Relaxed structures: InAlSb2

One point defect at a time was put into strained InAlSb2: In-on-Al antisite; Sb-on-Al antisite; Sb vacancy. The perfect cell has 32 atoms. Its lattice was held, and the atoms relaxed.

InAlSb2 (P-4m2), under +1% of biaxial strain in the (001) plane, relaxed in PBEsol (VASP):
{"group": "P-4m2", "cell": {"a": 4.526, "c": 6.263}, "sites": [["Al", "1a", 0, 0, 0], ["In", "1c", 0.5, 0.5, 0.5], ["Sb", "2g", 0, 0.5, 0.7665]]}

A neutral In-on-Al antisite in InAlSb2 (P-4m2), under +1% of biaxial strain in the (001) plane, 32-atom cell, relaxed in PBEsol (VASP):
{"group": "I-42m", "cell": {"a": 12.802, "c": 12.527}, "sites": [["Al", "2b", 0, 0, 0.5], ["Al", "4c", 0, 0.5, 0], ["Al", "8i", 0.2482, 0.2482, 0.4997], ["In", "2a", 0, 0, 0], ["In", "16j", 0.0001, 0.2518, 0.2515], ["Sb", "8i", 0.1241, 0.1241, 0.3827], ["Sb", "8i", 0.1305, 0.1305, 0.8778], ["Sb", "16j", 0.1243, 0.3747, 0.1158]]}

A neutral Sb-on-Al antisite in InAlSb2 (P-4m2), under +1% of biaxial strain in the (001) plane, 32-atom cell, relaxed in PBEsol (VASP):
{"group": "I-42m", "cell": {"a": 12.802, "c": 12.527}, "sites": [["Al", "2b", 0, 0, 0.5], ["Al", "4c", 0, 0.5, 0], ["Al", "8i", 0.2448, 0.2448, 0.5004], ["In", "16j", 0.001, 0.2532, 0.2516], ["Sb", "2a", 0, 0, 0], ["Sb", "8i", 0.1226, 0.1226, 0.3816], ["Sb", "8i", 0.1374, 0.1374, 0.8741], ["Sb", "16j", 0.1246, 0.3753, 0.1151]]}

A neutral Sb vacancy in InAlSb2 (P-4m2), under +1% of biaxial strain in the (001) plane, 32-atom cell, relaxed in PBEsol (VASP):
{"group": "Fmm2", "cell": {"a": 18.105, "b": 18.105, "c": 12.527}, "sites": [["Al", "8c", 0, 0.1243, 0.627], ["Al", "8c", 0, 0.1422, 0.1316], ["Al", "16e", 0.2469, 0.1214, 0.6217], ["In", "8d", 0.0901, 0, 0.9033], ["In", "8d", 0.1272, 0, 0.3766], ["In", "16e", 0.1272, 0.2469, 0.8682], ["Sb", "4a", 0, 0, 0.5078], ["Sb", "8b", 0.25, 0.25, 0.0083], ["Sb", "8c", 0, 0.2445, 0.4984], ["Sb", "8d", 0.2399, 0, 0.9985], ["Sb", "16e", 0.1232, 0.1169, 0.7462], ["Sb", "16e", 0.1267, 0.1235, 0.238]]}
